Relaxed structures: OsB2

The amount of C in OsB2 was varied, by putting it in place of one B atom in cells of 24, 12 and 6 atoms. In each cell the atoms and the lattice relaxed.

OsB2 (Pmmn), relaxed in PBE (CP2K):
{"group": "Pmmn", "origin": 2, "cell": {"a": 2.877, "b": 4.691, "c": 4.081}, "sites": [["B", "4e", 0.25, 0.0558, 0.6378], ["Os", "2a", 0.25, 0.25, 0.1547]]}

C substituting for B in OsB2 (Pmmn), 6.25% C, relaxed in r2SCAN (VASP):
24
Lattice="0 4.6569 4.0753 0 -4.6877 4.1106 5.7511 -0.0154 4.0929" pbc="T T T"
B 0 -0.934 1.493
B 0 0.895 1.465
B 1.435 -1.439 2.617
B 1.433 1.443 2.61
Os 0 0.027 3.408
Os 2.884 0.017 3.447
Os 1.437 -2.365 4.741
Os 1.423 2.279 4.726
B 2.875 -3.793 5.575
C 0 -0.895 5.619
B 2.889 -0.933 5.575
B 0 0.792 5.571
B 2.876 0.879 5.557
B 2.862 3.739 5.558
B 4.32 -3.258 6.732
B 4.316 -1.455 6.71
B 1.42 -1.44 6.693
B 1.431 1.415 6.714
B 4.318 1.428 6.703
B 4.332 3.232 6.676
Os 2.867 0.002 7.54
Os 0 -0.012 7.592
Os 4.314 -2.38 8.834
Os 4.328 2.264 8.819

C substituting for B in OsB2 (Pmmn), 6.25% C, relaxed in PBEsol (VASP):
24
Lattice="0 4.648 4.0687 0 -4.6667 4.0904 5.7219 -0.0094 4.0795" pbc="T T T"
B 0 -0.926 1.487
B 0 0.894 1.466
B 1.429 -1.432 2.605
B 1.425 1.437 2.602
Os 0 0.018 3.412
Os 2.871 0.015 3.445
Os 1.423 -2.341 4.715
Os 1.419 2.287 4.704
B 2.864 0.889 5.544
B 2.849 3.738 5.545
B 2.858 -3.768 5.554
C 0 -0.885 5.595
B 2.873 -0.92 5.556
B 0 0.805 5.556
B 4.299 -3.24 6.7
B 1.412 -1.428 6.671
B 4.293 -1.442 6.684
B 1.423 1.417 6.689
B 4.297 1.427 6.682
B 4.31 3.23 6.66
Os 2.851 0.005 7.525
Os 0 -0.008 7.57
Os 4.299 -2.35 8.794
Os 4.303 2.278 8.784

C substituting for B in OsB2 (Pmmn), 6.25% C, relaxed in PBE (CP2K):
24
Lattice="0 4.6573 4.0779 0 -4.6804 4.1046 5.743 -0.0116 4.0912" pbc="T T T"
B 0 -0.93 1.495
B 0 0.894 1.471
B 1.433 -1.437 2.61
B 1.43 1.441 2.606
Os 0 0.021 3.418
Os 2.881 0.016 3.453
Os 1.429 -2.352 4.732
Os 1.424 2.288 4.719
B 2.869 -3.782 5.575
C 0 -0.891 5.614
B 2.884 -0.925 5.576
B 0 0.803 5.573
B 2.874 0.887 5.561
B 2.859 3.744 5.563
B 4.314 -3.251 6.719
B 1.419 -1.435 6.688
B 4.309 -1.449 6.701
B 1.429 1.418 6.706
B 4.313 1.43 6.698
B 4.324 3.234 6.675
Os 2.862 0.005 7.545
Os 0 -0.01 7.589
Os 4.314 -2.364 8.823
Os 4.319 2.276 8.81

C substituting for B in OsB2 (Pmmn), 12.5% C, relaxed in r2SCAN (VASP):
12
Lattice="-2.8664 0.0058 -4.1058 2.8664 0.0058 -4.1058 2.8664 -4.6566 0.007" pbc="T T T"
Os 1.415 -2.383 -7.581
B 2.866 -3.76 -6.734
B 0 -0.921 -6.715
B 1.431 -3.186 -5.571
B 1.465 -1.395 -5.645
Os 2.866 -4.589 -4.783
Os 1.451 -2.388 -3.475
B 2.866 -3.854 -2.633
C 0 -0.873 -2.505
B 1.435 -3.192 -1.465
B 1.401 -1.401 -1.539
Os 2.866 -4.584 -0.576

C substituting for B in OsB2 (Pmmn), 12.5% C, relaxed in PBEsol (VASP):
12
Lattice="-2.8513 0.0031 -4.0893 2.8513 0.0031 -4.0893 2.8513 -4.6435 0.0039" pbc="T T T"
Os 1.415 -2.37 -7.558
B 2.851 -3.755 -6.706
B 0 -0.921 -6.688
B 1.425 -3.186 -5.554
B 1.457 -1.396 -5.617
Os 2.851 -4.588 -4.752
Os 1.436 -2.373 -3.468
B 2.851 -3.834 -2.623
C 0 -0.876 -2.508
B 1.427 -3.189 -1.465
B 1.394 -1.399 -1.528
Os 2.851 -4.581 -0.578

C substituting for B in OsB2 (Pmmn), 12.5% C, relaxed in PBE (CP2K):
12
Lattice="-2.8623 0.0054 -4.1012 2.8623 0.0054 -4.1012 2.8623 -4.6551 0.0064" pbc="T T T"
Os 1.42 -2.376 -7.576
B 2.862 -3.761 -6.723
B 0 -0.919 -6.704
B 1.43 -3.189 -5.57
B 1.459 -1.398 -5.636
Os 2.862 -4.592 -4.766
Os 1.442 -2.381 -3.475
B 2.862 -3.842 -2.626
C 0 -0.876 -2.509
B 1.432 -3.195 -1.469
B 1.403 -1.403 -1.535
Os 2.862 -4.589 -0.58

C substituting for B in OsB2 (Pmmn), 25% C, relaxed in r2SCAN (VASP):
6
Lattice="-2.8145 0 0 0 -0.5746 -4.1744 0 -4.7676 -0.6681" pbc="T T T"
Os -1.407 -3.123 -4.25
B 0 -4.219 -3.072
B -1.407 -1.783 -2.306
C 0 -1.045 -2.238
B -1.407 -3.515 -2.061
Os 0 -4.726 -0.934

C substituting for B in OsB2 (Pmmn), 25% C, relaxed in PBEsol (VASP):
6
Lattice="-2.8085 0 0 0 -0.5812 -4.1453 0 -4.7534 -0.673" pbc="T T T"
Os -1.404 -3.111 -4.235
B 0 -4.203 -3.055
B -1.404 -1.785 -2.305
C 0 -1.045 -2.214
B -1.404 -3.515 -2.057
Os 0 -4.722 -0.925

C substituting for B in OsB2 (Pmmn), 25% C, relaxed in PBE (CP2K):
6
Lattice="-2.8171 0 0 0 -0.5761 -4.1664 0 -4.7682 -0.6684" pbc="T T T"
Os -1.409 -3.12 -4.246
B 0 -4.213 -3.064
B -1.409 -1.788 -2.306
C 0 -1.042 -2.232
B -1.409 -3.52 -2.061
Os 0 -4.734 -0.929
